Relaxed structures: Nb2As3P

The outermost plane of As on both faces of a (010) film of Nb2As3P was replaced by Si, Sb or Bi. The film has 30 atoms in its cell. They relaxed, at the in-plane lattice that an earlier step gave it.

A (010) film of Nb2As3P, about 8 Å thick (on the ordered crystal's own axes), relaxed in PBEsol:
30
Lattice="8.6906 0.0001 0 -2.9059 7.156 0 0 0 19.6531" pbc="T T F"
As 5.221 0.85 6.415
As 0.546 6.292 6.423
As 5.474 5.57 6.544
Nb 4.367 3.325 6.645
P 0.317 1.638 6.715
Nb 1.403 3.825 6.676
Nb 7.231 0.298 8.13
P 3.196 5.001 8.146
Nb -1.463 6.886 8.137
As 2.638 2.075 8.159
As 6.308 2.791 8.158
As -0.53 4.39 8.176
As 5.271 0.78 9.827
P 0.269 1.395 9.827
Nb 4.325 3.307 9.827
Nb 1.475 3.873 9.827
As 5.504 5.722 9.827
As 0.513 6.384 9.827
Nb 7.231 0.298 11.523
As 2.638 2.075 11.494
As 6.308 2.791 11.495
As -0.53 4.39 11.477
P 3.196 5.001 11.508
Nb -1.463 6.886 11.516
P 0.317 1.638 12.938
Nb 4.367 3.325 13.008
Nb 1.403 3.825 12.977
As 5.474 5.57 13.109
As 5.221 0.85 13.238
As 0.546 6.292 13.23

A (010) film of Nb2As3P, about 8 Å thick (on the ordered crystal's own axes), with Si for the outermost As, relaxed in PBEsol (doubtful: the cells may differ in a second way, such as a distortion that only some of them made, so their differences needn't come from the stated change):
30
Lattice="8.6906 0.0001 0 -2.9059 7.156 0 0 0 19.822" pbc="T T F"
Si 0.376 6.02 6.373
Nb 4.405 3.329 6.681
Nb 1.454 3.666 6.727
P 0.203 1.584 6.797
Si 5.554 5.61 6.848
Si 4.702 0.663 6.997
P 3.275 5.023 8.102
Nb 7.231 0.38 8.249
As 6.366 2.895 8.176
As -0.428 4.488 8.234
As 2.796 2.102 8.267
Nb -1.377 6.956 8.265
As 5.275 0.908 9.911
P 0.261 1.491 9.911
Nb 4.388 3.415 9.911
Nb 1.549 3.9 9.911
As 5.581 5.802 9.911
As 0.605 6.393 9.911
Nb 7.231 0.38 11.573
As 2.796 2.102 11.555
As 6.366 2.895 11.646
As -0.428 4.488 11.588
Nb -1.377 6.956 11.556
P 3.275 5.023 11.72
Si 4.702 0.663 12.824
P 0.203 1.584 13.025
Si 5.554 5.61 12.974
Nb 4.405 3.329 13.141
Nb 1.454 3.666 13.094
Si 0.376 6.02 13.449

A (010) film of Nb2As3P, about 8 Å thick (on the ordered crystal's own axes), with Sb for the outermost As, relaxed in PBEsol (doubtful: the cells may differ in a second way, such as a distortion that only some of them made, so their differences needn't come from the stated change):
30
Lattice="8.6906 0.0001 0 -2.9059 7.156 0 0 0 19.822" pbc="T T F"
Sb 5.876 6.028 5.906
Sb 5.309 1.299 5.992
Sb 0.577 6.165 6.317
P 0.031 1.334 6.604
Nb 1.413 3.454 6.76
Nb 4.337 3.765 6.85
Nb 7.188 0.14 8.232
As -0.564 4.334 8.184
As 2.822 2.018 8.27
As 6.308 2.666 8.251
P 2.891 5.015 8.302
Nb -1.433 6.915 8.273
As 5.246 0.738 9.911
P 0.17 1.317 9.911
Nb 4.352 3.323 9.911
Nb 1.392 3.748 9.911
As 5.589 5.673 9.911
As 0.508 6.278 9.911
P 2.891 5.015 11.52
Nb -1.433 6.915 11.549
Nb 7.188 0.14 11.59
As 2.822 2.018 11.552
As 6.308 2.666 11.57
As -0.564 4.334 11.638
Nb 4.337 3.765 12.972
Nb 1.413 3.454 13.062
P 0.031 1.334 13.218
Sb 0.577 6.165 13.505
Sb 5.309 1.299 13.83
Sb 5.876 6.028 13.916

A (010) film of Nb2As3P, about 8 Å thick (on the ordered crystal's own axes), with Bi for the outermost As, relaxed in PBEsol (doubtful: the cells may differ in a second way, such as a distortion that only some of them made, so their differences needn't come from the stated change):
30
Lattice="8.6906 0.0001 0 -2.9059 7.156 0 0 0 19.822" pbc="T T F"
Bi 5.879 6.024 5.678
Bi 5.413 1.393 5.833
Bi 0.514 6.17 6.159
P 0.022 1.363 6.635
Nb 1.433 3.407 6.768
Nb 4.343 3.809 6.889
Nb 7.187 0.123 8.239
As -0.558 4.332 8.161
As 2.824 1.994 8.282
As 6.317 2.657 8.264
P 2.882 5.008 8.33
Nb -1.465 6.905 8.27
As 5.242 0.714 9.911
P 0.16 1.307 9.911
Nb 4.35 3.298 9.911
Nb 1.378 3.734 9.911
As 5.581 5.649 9.911
As 0.478 6.27 9.911
As 2.824 1.994 11.54
P 2.882 5.008 11.492
Nb 7.187 0.123 11.583
As 6.317 2.657 11.558
Nb -1.465 6.905 11.552
As -0.558 4.332 11.661
Nb 4.343 3.809 12.933
Nb 1.433 3.407 13.054
P 0.022 1.363 13.187
Bi 0.514 6.17 13.663
Bi 5.413 1.393 13.989
Bi 5.879 6.024 14.144
